Relaxed structures: HgZn2O3

Biaxial strain was applied to HgZn2O3 in the (0001) plane. Positive strain is tensile. Indices refer to the conventional cell of the ordered crystal (R3). The atoms and the rest of the lattice relaxed, so that the only stress is the imposed one.

HgZn2O3 (R3), +1.2% biaxial strain in the (0001) plane, relaxed in PBEsol (VASP):
{"group": "R3", "cell": {"a": 5.849, "c": 16.551}, "sites": [["Hg", "3a", 0, 0, 0.15], ["Hg", "3a", 0, 0, 0.8419], ["O", "3a", 0, 0, 0.0174], ["O", "3a", 0, 0, 0.3777], ["O", "3a", 0, 0, 0.7033], ["O", "9b", 0.0421, 0.6876, 0.2161], ["Zn", "3a", 0, 0, 0.4995], ["Zn", "9b", 0.0015, 0.6516, 0.0004]]}

HgZn2O3 (R3), +2.4% biaxial strain in the (0001) plane, relaxed in PBEsol (VASP):
{"group": "R3", "cell": {"a": 5.918, "c": 16.351}, "sites": [["Hg", "3a", 0, 0, 0.1528], ["Hg", "3a", 0, 0, 0.8431], ["O", "3a", 0, 0, 0.0173], ["O", "3a", 0, 0, 0.376], ["O", "3a", 0, 0, 0.7025], ["O", "9b", 0.0419, 0.6847, 0.215], ["Zn", "3a", 0, 0, 0.4993], ["Zn", "9b", 0.0003, 0.6519, 0.0011]]}

HgZn2O3 (R3), +3.6% biaxial strain in the (0001) plane, relaxed in PBEsol (VASP):
{"group": "R3", "cell": {"a": 5.987, "c": 16.143}, "sites": [["Hg", "3a", 0, 0, 0.156], ["Hg", "3a", 0, 0, 0.8442], ["O", "3a", 0, 0, 0.0174], ["O", "3a", 0, 0, 0.3742], ["O", "3a", 0, 0, 0.7017], ["O", "9b", 0.0416, 0.6818, 0.2138], ["Zn", "3a", 0, 0, 0.4991], ["Zn", "9b", 0.0144, 0.6801, 0.3351]]}

HgZn2O3 (R3), +3.6% biaxial strain in the (0001) plane, other dimensions held, relaxed in PBEsol (VASP):
{"group": "R3", "cell": {"a": 5.987, "c": 16.744}, "sites": [["Hg", "3a", 0, 0, 0.155], ["Hg", "3a", 0, 0, 0.8402], ["O", "3a", 0, 0, 0.021], ["O", "3a", 0, 0, 0.3763], ["O", "3a", 0, 0, 0.7015], ["O", "9b", 0.0395, 0.6804, 0.2153], ["Zn", "3a", 0, 0, 0.4996], ["Zn", "9b", 0.0129, 0.6795, 0.3333]]}
